Relaxed structures: Al6As4PSb

In Al6As4PSb, one Al atom in 12 (site 5 of 6) was replaced by Ge or Sn. All runs used one cell of 24 atoms, in which the atoms and the lattice relaxed.

Al6As4PSb (Cm), relaxed in PBE (VASP):
{"group": "Cm", "cell": {"a": 21.2, "b": 4.084, "c": 7.084, "beta": 109.49}, "sites": [["Al", "2a", 0.1634, 0.5, 0.3326], ["Al", "2a", 0.1736, 0, 0.8385], ["Al", "2a", 0.3317, 0.5, 0.1679], ["Al", "2a", 0.3351, 0, 0.6665], ["Al", "2a", 0.4971, 0, 0.4738], ["Al", "2a", 0.4993, 0.5, 0.0199], ["As", "2a", 0.2086, 0.5, 0.0474], ["As", "2a", 0.2095, 0, 0.5383], ["As", "2a", 0.3738, 0, 0.37], ["As", "2a", 0.3742, 0.5, 0.8791], ["P", "2a", 0.0415, 0.5, 0.2064], ["Sb", "2a", 0.042, 0, 0.7095]]}

Ge substituting for Al (site 5 of 6) in Al6As4PSb (Cm), 1 in 12, relaxed in PBE (VASP):
24
Lattice="0.0031 8.1983 0.0031 -2.3722 4.1008 6.7104 10.5905 -2.0456 -0.0328" pbc="T T T"
Al 7.135 -0.007 0.029
Al 7.128 4.112 0.026
Al -0.023 4.099 0.154
Al -0.04 8.2 0.15
As 5.895 2.05 0.71
P 9.434 0.007 0.803
P 9.428 4.103 0.792
As 5.884 6.154 0.791
As 2.373 4.099 0.874
As 2.364 8.201 0.865
Al -1.077 2.046 3.215
Al -1.095 6.158 3.202
Ge 5.714 2.046 3.265
Al 5.757 6.152 3.276
Al 2.361 4.106 3.375
Al 2.348 8.195 3.372
As 1.202 2.057 4.177
Sb 8.226 2.056 4.171
As 4.666 4.153 4.247
As 1.181 6.147 4.161
Sb 8.224 6.157 4.181
As 4.643 8.143 4.243
Al 1.128 6.152 6.663
Al 1.14 10.251 6.683

Sn substituting for Al (site 5 of 6) in Al6As4PSb (Cm), 1 in 12, relaxed in PBE (VASP):
24
Lattice="0.0026 8.2607 -0.0107 -2.3799 4.1209 6.7136 10.6507 -2.0618 -0.02" pbc="T T T"
Al 7.18 -0.008 0.044
Al 7.177 4.149 0.05
Al -0.033 4.133 0.148
Al -0.028 8.264 0.18
As 5.916 2.073 0.64
P 9.489 0.01 0.803
P 9.485 4.135 0.787
As 5.912 6.204 0.768
As 2.378 4.133 0.856
As 2.389 8.259 0.863
Al -1.048 2.034 3.205
Al -1.093 6.23 3.184
Sn 5.758 2.038 3.311
Al 5.81 6.186 3.254
Al 2.337 4.139 3.36
Al 2.345 8.235 3.366
As 1.23 2.055 4.178
Sb 8.412 2.067 4.228
As 1.173 6.19 4.153
Sb 8.271 6.209 4.183
As 4.637 4.264 4.264
As 4.624 8.094 4.278
Al 1.112 6.187 6.655
Al 1.146 10.316 6.674
